Computed properties of KLiO (I4/mmm)

KLiO was built from KCuO (I-4m2) by replacing Cu by Li.

Method
The geometry is from HSE06 (our DFT code, 420 eV cutoff) under symmetry constraints. Values from r2SCAN (our DFT code), the machine-learned potential MACE-MPA-0 and r2SCAN+rVV10 (our DFT code) follow a separate relaxation.

Computing times, on virtual CPUs of a shared Intel Xeon server
Method | k-points | One run
HSE06 (our DFT code) | 4×4×4 | 2 min on 2 CPUs
r2SCAN (our DFT code) | 5×5×5 | 2.6 min on 1 CPU
r2SCAN+rVV10 (our DFT code) | 5×5×5 | 57 s on 1 CPU
MACE-MPA-0 | n/a | under 1 s on 1 CPU
One run is the wall time to compute the 12-atom cell from scratch, at fixed geometry with those k-points, plus any analysis of its bands, orbitals and charges, which differs between methods. Semilocal runs correct the energies, forces and stresses of HSE06 (our DFT code) for a coarse k-mesh, and a single run's time leaves them out.

Structure
The crystal is tetragonal (I4/mmm). Its primitive cell in fractional coordinates:
a, b, c = 7.18, 7.18, 7.18 Å; α, β, γ = 97.93°, 97.93°, 136.38°
O 0.5 0.7649 0.2649
O 0.2351 0.5 0.7351
O 0.5 0.2351 0.7351
O 0.7649 0.5 0.2649
K 0 0.3256 0.3256
K 0.6744 0 0.6744
K 0 0.6744 0.6744
K 0.3256 0 0.3256
Li 0.3592 0.3592 0.7185
Li 0.6408 0.3592 0
Li 0.6408 0.6408 0.2815
Li 0.3592 0.6408 0

Stability
At 0 K, HSE06 finds no imaginary vibration at the zone centre.

Properties
Property | HSE06 | r2SCAN | MACE-MPA-0 | r2SCAN+rVV10
Band gap (eV) | 2.85 | 1.96 | n/a | 1.87
Formation energy (eV/atom) | −1.360 | −1.477 | −1.440 | −1.495
Volume per atom (Å³) | 19.75 | 19.67 | 20.52 | 19.42
Bulk modulus (GPa) | n/a | n/a | 25 | n/a
Harmonic-mean electron mass (m_e) | n/a | 0.523 | n/a | 0.517
Shear modulus (GPa) | n/a | n/a | 9 | n/a
Debye temperature from elasticity (K) | n/a | n/a | 288 | n/a
Highest TO phonon at Γ (cm⁻¹) | 795 | 787 | 798 | n/a

AK13 in the program VASP disagrees on the harmonic-mean electron mass, giving 1.117 m_e.